Monoclinic Cd3BiI3 from first principles

This crystal was modelled from Zn3SbI3 (Pm) by replacing Sb by Bi, then replacing Zn by Cd.

How was it computed?
Structure relaxed by PBEsol in the program VASP. Relaxed separately: the hybrid HSE06 (our DFT code) and the machine-learned potential PET-OMat-S.

Computing times, on virtual CPUs of a shared AMD EPYC server
Method | k-points | One run
PBEsol (VASP) | 5×8×5 | not given
r2SCAN (our DFT code) | 5×8×5 | 2.6 min on 1 CPU
HSE12s (our DFT code) | 5×8×5 | 71 s on 12 CPUs
HSE06 (our DFT code) | 5×8×5 | 67 s on 12 CPUs
PET-OMat-S | n/a | under 1 s on 1 CPU
One run is the wall time to compute the 7-atom cell from scratch, at fixed geometry with those k-points, plus any analysis of its bands, orbitals and charges, which differs between methods.

Spin-orbit coupling is left out of the properties listed below, though the crystal holds Bi and I. The formation energy's elemental references include the I2 molecule.

Where are the atoms?
The crystal is monoclinic (Pm). Its primitive cell in POSCAR format:
Cd3BiI3
1.0
7.6884 0 -0.192
0 4.8009 0
-0.2578 0 7.9515
Cd Bi I
3 1 3
Direct
0.0136 0 0.992
0.4928 0 0.7506
0.9564 0.5 0.539
0.843 0 0.674
0.3733 0 0.076
0.8938 0.5 0.1756
0.3402 0.5 0.5767

What does the calculation predict?
Band gap (eV): PBEsol gives 0.10, HSE06 gives 0.74
Formation energy (eV/atom): PBEsol gives −0.423, HSE06 gives −0.530, PET-OMat-S gives −0.458
Volume per atom (Å³): PBEsol gives 41.89, HSE06 gives 44.21, PET-OMat-S gives 45.54
Bulk modulus (GPa): PET-OMat-S gives 9
Harmonic-mean electron mass (m_e): HSE06 gives 0.104
Harmonic-mean hole mass (m_e): HSE06 gives 0.15

The PBEsol gap is so narrow that the bands may be crossed or inverted. LDA in our DFT code disagrees on the volume per atom, giving 38.42 Å³. Local-orbital LDA in the program SIESTA has no result, as its relaxation didn't settle in 14 steps.

What is known of its stability?
At 0 K, r2SCAN in our DFT code finds no imaginary vibration at the zone centre.